Relaxed structures: Pt2B

In Pt2B, every Pt atom was replaced by Co, Ni, Pd or Ag. Each began in the structure of Pt2B, and the atoms and the lattice relaxed within its symmetry.

Pt2B (P63/mmc), relaxed in r2SCAN (our DFT code):
{"group": "P6_3/mmc", "cell": {"a": 2.924, "c": 10.354}, "sites": [["B", "2c", "1/3", "2/3", 0.25], ["Pt", "4f", "1/3", "2/3", 0.6161]]}

Pt2B (P63/mmc), relaxed in LDA (VASP):
{"group": "P6_3/mmc", "cell": {"a": 2.886, "c": 10.308}, "sites": [["B", "2c", "1/3", "2/3", 0.25], ["Pt", "4f", "1/3", "2/3", 0.6151]]}

Pt2B (P63/mmc), relaxed in r2SCAN-L (VASP):
{"group": "P6_3/mmc", "cell": {"a": 2.951, "c": 10.39}, "sites": [["B", "2c", "1/3", "2/3", 0.25], ["Pt", "4f", "1/3", "2/3", 0.6161]]}

Pt2B (P63/mmc), relaxed in HSE06 (our DFT code):
{"group": "P6_3/mmc", "cell": {"a": 2.912, "c": 10.34}, "sites": [["B", "2c", "1/3", "2/3", 0.25], ["Pt", "4f", "1/3", "2/3", 0.6164]]}

Co2B (P63/mmc), spin-polarized, relaxed in PBEsol (our DFT code):
{"group": "P6_3/mmc", "cell": {"a": 2.505, "c": 9.598}, "sites": [["B", "2c", "1/3", "2/3", 0.25], ["Co", "4f", "1/3", "2/3", 0.6053]]}

Co2B (P63/mmc), spin-polarized, relaxed in LDA (VASP) (doubtful):
{"group": "P6_3/mmc", "cell": {"a": 2.466, "c": 9.607}, "sites": [["B", "2c", "1/3", "2/3", 0.25], ["Co", "4f", "1/3", "2/3", 0.6044]]}

Co2B (P63/mmc), spin-polarized, relaxed in r2SCAN-L (VASP):
{"group": "P6_3/mmc", "cell": {"a": 2.583, "c": 9.429}, "sites": [["B", "2c", "1/3", "2/3", 0.25], ["Co", "4f", "1/3", "2/3", 0.6063]]}

Co2B (P63/mmc), spin-polarized, relaxed in HSE06 (our DFT code):
{"group": "P6_3/mmc", "cell": {"a": 2.571, "c": 9.6}, "sites": [["B", "2c", "1/3", "2/3", 0.25], ["Co", "4f", "1/3", "2/3", 0.6063]]}

Ni2B (P63/mmc), relaxed in PBEsol (our DFT code):
{"group": "P6_3/mmc", "cell": {"a": 2.546, "c": 9.582}, "sites": [["B", "2c", "1/3", "2/3", 0.25], ["Ni", "4f", "1/3", "2/3", 0.608]]}

Ni2B (P63/mmc), relaxed in LDA (VASP):
{"group": "P6_3/mmc", "cell": {"a": 2.523, "c": 9.508}, "sites": [["B", "2c", "1/3", "2/3", 0.25], ["Ni", "4f", "1/3", "2/3", 0.6074]]}

Ni2B (P63/mmc), relaxed in r2SCAN-L (VASP):
{"group": "P6_3/mmc", "cell": {"a": 2.601, "c": 9.505}, "sites": [["B", "2c", "1/3", "2/3", 0.25], ["Ni", "4f", "1/3", "2/3", 0.6095]]}

Ni2B (P63/mmc), relaxed in HSE06 (our DFT code):
{"group": "P6_3/mmc", "cell": {"a": 2.595, "c": 9.374}, "sites": [["B", "2c", "1/3", "2/3", 0.25], ["Ni", "4f", "1/3", "2/3", 0.6117]]}

Pd2B (P63/mmc), relaxed in r2SCAN (our DFT code):
{"group": "P6_3/mmc", "cell": {"a": 2.907, "c": 10.21}, "sites": [["B", "2c", "1/3", "2/3", 0.25], ["Pd", "4f", "1/3", "2/3", 0.6161]]}

Pd2B (P63/mmc), relaxed in PBEsol (our DFT code):
{"group": "P6_3/mmc", "cell": {"a": 2.868, "c": 10.21}, "sites": [["B", "2c", "1/3", "2/3", 0.25], ["Pd", "4f", "1/3", "2/3", 0.6151]]}

Pd2B (P63/mmc), relaxed in LDA (VASP):
{"group": "P6_3/mmc", "cell": {"a": 2.849, "c": 10.138}, "sites": [["B", "2c", "1/3", "2/3", 0.25], ["Pd", "4f", "1/3", "2/3", 0.6146]]}

Pd2B (P63/mmc), relaxed in r2SCAN-L (VASP):
{"group": "P6_3/mmc", "cell": {"a": 2.928, "c": 10.265}, "sites": [["B", "2c", "1/3", "2/3", 0.25], ["Pd", "4f", "1/3", "2/3", 0.616]]}

Pd2B (P63/mmc), relaxed in HSE06 (our DFT code):
{"group": "P6_3/mmc", "cell": {"a": 2.888, "c": 10.261}, "sites": [["B", "2c", "1/3", "2/3", 0.25], ["Pd", "4f", "1/3", "2/3", 0.6168]]}

Ag2B (P63/mmc), relaxed in PBEsol (our DFT code):
{"group": "P6_3/mmc", "cell": {"a": 3.004, "c": 10.538}, "sites": [["Ag", "4f", "1/3", "2/3", 0.6114], ["B", "2c", "1/3", "2/3", 0.25]]}

Ag2B (P63/mmc), relaxed in LDA (VASP):
{"group": "P6_3/mmc", "cell": {"a": 2.976, "c": 10.417}, "sites": [["Ag", "4f", "1/3", "2/3", 0.6108], ["B", "2c", "1/3", "2/3", 0.25]]}

Ag2B (P63/mmc), relaxed in r2SCAN-L (VASP):
{"group": "P6_3/mmc", "cell": {"a": 3.078, "c": 10.632}, "sites": [["Ag", "4f", "1/3", "2/3", 0.6112], ["B", "2c", "1/3", "2/3", 0.25]]}

Ag2B (P63/mmc), relaxed in HSE06 (our DFT code):
{"group": "P6_3/mmc", "cell": {"a": 3.028, "c": 10.787}, "sites": [["Ag", "4f", "1/3", "2/3", 0.612], ["B", "2c", "1/3", "2/3", 0.25]]}

Co2B (P63/mmc), held on the lattice of Pt2B, spin-polarized, relaxed in r2SCAN (our DFT code):
{"group": "P6_3/mmc", "cell": {"a": 2.925, "c": 10.348}, "sites": [["B", "2c", "1/3", "2/3", 0.25], ["Co", "4f", "1/3", "2/3", 0.6232]]}

Co2B (P63/mmc), held on the lattice of Pt2B, spin-polarized, relaxed in PBEsol (our DFT code):
{"group": "P6_3/mmc", "cell": {"a": 2.898, "c": 10.346}, "sites": [["B", "2c", "1/3", "2/3", 0.25], ["Co", "4f", "1/3", "2/3", 0.6258]]}

Co2B (P63/mmc), held on the lattice of Pt2B, spin-polarized, relaxed in LDA (VASP):
{"group": "P6_3/mmc", "cell": {"a": 2.886, "c": 10.308}, "sites": [["B", "2c", "1/3", "2/3", 0.25], ["Co", "4f", "1/3", "2/3", 0.6281]]}

Co2B (P63/mmc), held on the lattice of Pt2B, spin-polarized, relaxed in r2SCAN-L (VASP):
{"group": "P6_3/mmc", "cell": {"a": 2.951, "c": 10.391}, "sites": [["B", "2c", "1/3", "2/3", 0.25], ["Co", "4f", "1/3", "2/3", 0.6273]]}

Co2B (P63/mmc), held on the lattice of Pt2B, spin-polarized, relaxed in HSE06 (our DFT code) (doubtful):
{"group": "P6_3/mmc", "cell": {"a": 2.912, "c": 10.339}, "sites": [["B", "2c", "1/3", "2/3", 0.25], ["Co", "4f", "1/3", "2/3", 0.6246]]}
